NbW3SeS3Te4 (Pm)

This crystal was derived from NbW3Se4Te4 (Pm; itself made from WSe2 by substitution) by replacing 75% of the Se by S in an ordered pattern.

We optimised the atoms and lattice with plane-wave PBE+D3(BJ) in VASP, keeping the symmetry.

Computing times, on virtual CPUs of a shared server
Method | k-points | One run
PBE+D3(BJ) (VASP) | 5×9×2 | 3.7 min on 2 CPUs
One run is the wall time to compute the 12-atom cell from scratch, at fixed geometry with those k-points, plus any analysis of its bands, orbitals and charges, which differs between methods.

The density of states is a broadened average over interpolated bands, and can be 20% or more from the value at the Fermi level itself. The orbitals' densities at the program's own Fermi level add up to more than the PBE+D3(BJ) density of states. Two such values in three are over 10% too low, and some by half. The formation energy's elemental references include the S8 molecule.

data_NbW3SeS3Te4
_symmetry_space_group_name_H-M 'Pm'
_symmetry_Int_Tables_number 6
_cell_length_a 5.844
_cell_length_b 3.334
_cell_length_c 13.201
_cell_angle_alpha 90
_cell_angle_beta 91.52
_cell_angle_gamma 90
loop_
_atom_site_label
_atom_site_fract_x
_atom_site_fract_y
_atom_site_fract_z
S1 0.3082 0 0.1254
Se1 0.8095 0.5 0.1101
S2 0.6824 0 0.637
S3 0.6973 0 0.8727
Nb1 0.3704 0 0.7558
Te1 0.1682 0.5 0.6121
Te2 0.3269 0 0.3815
Te3 0.1849 0.5 0.9006
Te4 0.8226 0.5 0.3788
W1 0.1513 0.5 0.2362
W2 0.6454 0 0.2342
W3 0.8329 0.5 0.7556

Its PBE+D3(BJ) energy of mixing from NbW3Se4Te4 and NbW3S4Te4 in the Pm structure is −4 meV/atom.

Property | PBE+D3(BJ)
Formation energy (eV/atom) | −0.491
Volume per atom (Å³) | 21.43
Density of states within 0.4 eV of E_F (states/eV per atom) | 0.30

It has no band gap in PBE+D3(BJ), and the states at the Fermi level are mainly W d and Nb d. Local-orbital optB88-vdW in the program CP2K disagrees on the volume per atom, giving 23.56 Å³.